Relaxed structures: ZnSnSb2

Superlattices of ZnSnSb2 and MgSnSb2 were built with (001) interfaces. Each has n planes of Zn and then n of Mg, and n was varied. Each stands free: its atoms and lattice relaxed, so the two kinds of layer share one in-plane lattice. The two pure crystals are given unstrained, in the same structure.

MgZnSn2Sb4 (I-4), 1 + 1 superlattice, relaxed in HSE06:
{"group": "I-4", "cell": {"a": 6.43, "c": 12.832}, "sites": [["Mg", "2d", 0, 0.5, 0.75], ["Sb", "8g", 0.2387, 0.7591, 0.8787], ["Sn", "2b", 0, 0, 0.5], ["Sn", "2c", 0, 0.5, 0.25], ["Zn", "2a", 0, 0, 0]]}

MgZnSn2Sb4 (I-4), 1 + 1 superlattice, relaxed in PBEsol:
{"group": "I-4", "cell": {"a": 6.389, "c": 12.801}, "sites": [["Mg", "2d", 0, 0.5, 0.75], ["Sb", "8g", 0.2349, 0.7612, 0.8795], ["Sn", "2b", 0, 0, 0.5], ["Sn", "2c", 0, 0.5, 0.25], ["Zn", "2a", 0, 0, 0]]}

MgZnSn2Sb4 (I-4), 1 + 1 superlattice, relaxed in r2SCAN:
{"group": "I-4", "cell": {"a": 6.423, "c": 12.851}, "sites": [["Mg", "2d", 0, 0.5, 0.75], ["Sb", "8g", 0.2361, 0.7603, 0.8791], ["Sn", "2b", 0, 0, 0.5], ["Sn", "2c", 0, 0.5, 0.25], ["Zn", "2a", 0, 0, 0]]}

MgZnSn2Sb4 (P2221), 2 + 2 superlattice, relaxed in PBEsol:
{"group": "P222_1", "cell": {"a": 6.413, "b": 12.806, "c": 6.361}, "sites": [["Mg", "2d", 0.5, 0.1281, 0.25], ["Sb", "2a", 0.2542, 0, 0], ["Sb", "2b", 0.2276, 0.5, 0], ["Sb", "4e", 0.2416, 0.2586, 0.4833], ["Sn", "2c", 0, 0.1297, 0.75], ["Sn", "2d", 0.5, 0.3784, 0.75], ["Zn", "2c", 0, 0.3801, 0.25]]}

MgZnSn2Sb4 (P2221), 2 + 2 superlattice, relaxed in r2SCAN:
{"group": "P222_1", "cell": {"a": 6.442, "b": 12.85, "c": 6.405}, "sites": [["Mg", "2d", 0.5, 0.1279, 0.25], ["Sb", "2a", 0.254, 0, 0], ["Sb", "2b", 0.2291, 0.5, 0], ["Sb", "4e", 0.2424, 0.2578, 0.4851], ["Sn", "2c", 0, 0.1292, 0.75], ["Sn", "2d", 0.5, 0.3783, 0.75], ["Zn", "2c", 0, 0.3795, 0.25]]}

MgZnSn2Sb4 (I-4), 3 + 3 superlattice, relaxed in HSE06:
{"group": "I-4", "cell": {"a": 6.438, "c": 38.401}, "sites": [["Mg", "2b", 0, 0, 0.5], ["Mg", "4f", 0, 0.5, 0.0846], ["Sb", "8g", 0.2298, 0.7518, 0.7906], ["Sb", "8g", 0.2381, 0.7546, 0.1284], ["Sb", "8g", 0.2473, 0.2494, 0.5427], ["Sn", "2a", 0, 0, 0], ["Sn", "2c", 0, 0.5, 0.25], ["Sn", "4e", 0, 0, 0.3308], ["Sn", "4f", 0, 0.5, 0.5861], ["Zn", "2d", 0, 0.5, 0.75], ["Zn", "4e", 0, 0, 0.1685]]}

MgZnSn2Sb4 (I-4), 3 + 3 superlattice, relaxed in PBEsol:
{"group": "I-4", "cell": {"a": 6.404, "c": 38.224}, "sites": [["Mg", "2b", 0, 0, 0.5], ["Mg", "4f", 0, 0.5, 0.0847], ["Sb", "8g", 0.2241, 0.7523, 0.7903], ["Sb", "8g", 0.2337, 0.7549, 0.1292], ["Sb", "8g", 0.2459, 0.2487, 0.543], ["Sn", "2a", 0, 0, 0], ["Sn", "2c", 0, 0.5, 0.25], ["Sn", "4e", 0, 0, 0.3301], ["Sn", "4f", 0, 0.5, 0.587], ["Zn", "2d", 0, 0.5, 0.75], ["Zn", "4e", 0, 0, 0.1689]]}

MgZnSn2Sb4 (I-4), 3 + 3 superlattice, relaxed in r2SCAN:
{"group": "I-4", "cell": {"a": 6.433, "c": 38.438}, "sites": [["Mg", "2b", 0, 0, 0.5], ["Mg", "4f", 0, 0.5, 0.0848], ["Sb", "8g", 0.2261, 0.7521, 0.7904], ["Sb", "8g", 0.2353, 0.755, 0.1288], ["Sb", "8g", 0.2467, 0.2484, 0.5428], ["Sn", "2a", 0, 0, 0], ["Sn", "2c", 0, 0.5, 0.25], ["Sn", "4e", 0, 0, 0.3304], ["Sn", "4f", 0, 0.5, 0.5866], ["Zn", "2d", 0, 0.5, 0.75], ["Zn", "4e", 0, 0, 0.1687]]}
